Trigonal CaPdH6 from first principles

CaPdH6 was derived from SrNiH6 (R-3m) by replacing Ni by Pd, then replacing Sr by Ca.

We optimised the atoms and lattice with plane-wave HSE06 in our DFT code, keeping the symmetry. We then ran RPA@r2SCAN (VASP) on the result. For comparison we relaxed it with r2SCAN (our DFT code) and PBEsol+SOC (our DFT code).

Computing times, on virtual CPUs of a shared AMD EPYC server
Method | k-points | One run
HSE06 (our DFT code) | 6×6×6 | 35 s on 1 CPU
r2SCAN (our DFT code) | 6×6×6 | 16 s on 1 CPU
PBEsol+SOC (our DFT code) | 6×6×6 | 12 s on 1 CPU
revTPSS (VASP) | 6×6×6 | not given
HLE17 (VASP) | 6×6×6 | not given
DD-r2SCANH (VASP) | 4×4×4 | not given
RPA@r2SCAN (VASP) | n/a | not given
HSE06+BSE (VASP) | 7×7×7 | not given
One run is the wall time to compute the 8-atom cell from scratch, at fixed geometry with those k-points, plus any analysis of its bands, orbitals and charges, which differs between methods. One run of DD-r2SCANH (VASP) leaves out the run for its permittivity. The time of a method with +BSE in its name includes its semilocal bands and screening, but not the run whose gap it borrows. The RPA's time for a cell covers about twenty starts of its program, on the primitive cell and several k-meshes, which count as one run.

The RPA's numerical error is about 5 meV per atom in a crystal with a clear gap and 15 in one without, or at times three times that, so it doesn't resolve smaller differences.

{"space_group": "R-3m (No. 166, hexagonal axes)", "abc_angstrom": [4.621, 4.621, 11.998], "angles": [90, 90, 120], "sites": [["H", "18h", 0.0006, 0.5003, 0.0911], ["Pd", "3b", 0, 0, 0.5], ["Ca", "3a", 0, 0, 0]]}

At 0 K, HSE06 finds no imaginary vibration at the zone centre.

Property | Method and value
Band gap (eV) | HSE06 gives 2.22, r2SCAN gives 1.67, PBEsol+SOC gives 0.90
Formation energy (eV/atom) | HSE06 gives −0.247, r2SCAN gives −0.250, PBEsol+SOC gives −0.282, RPA@r2SCAN gives −0.163
Volume per atom (Å³) | HSE06 gives 9.25, r2SCAN gives 9.20, PBEsol+SOC gives 8.77
Bulk modulus (GPa) | PBEsol+SOC gives 44
Harmonic-mean electron mass (m_e) | r2SCAN gives 0.356, PBEsol+SOC gives 0.325
Harmonic-mean hole mass (m_e) | r2SCAN gives 0.37, PBEsol+SOC gives 0.31
Shear modulus (GPa) | PBEsol+SOC gives 29
Debye temperature from elasticity (K) | PBEsol+SOC gives 455

In HSE06 the gap is indirect. Excitons were added by the Bethe-Salpeter equation (HSE06+BSE, in VASP), on r2SCAN bands moved rigidly to the gap of HSE06. The equation's k-mesh and limited bands can put its refractive index 5% off, or 10% near the absorption edge. HSE06's gap is often 1 to 3 eV too narrow in a wide-gap crystal, and about 1 eV in a thin film, which puts the excitons too low by as much, and an index up to 15% too high. In HSE06+BSE, the mean refractive index at 589 nm is 2.88.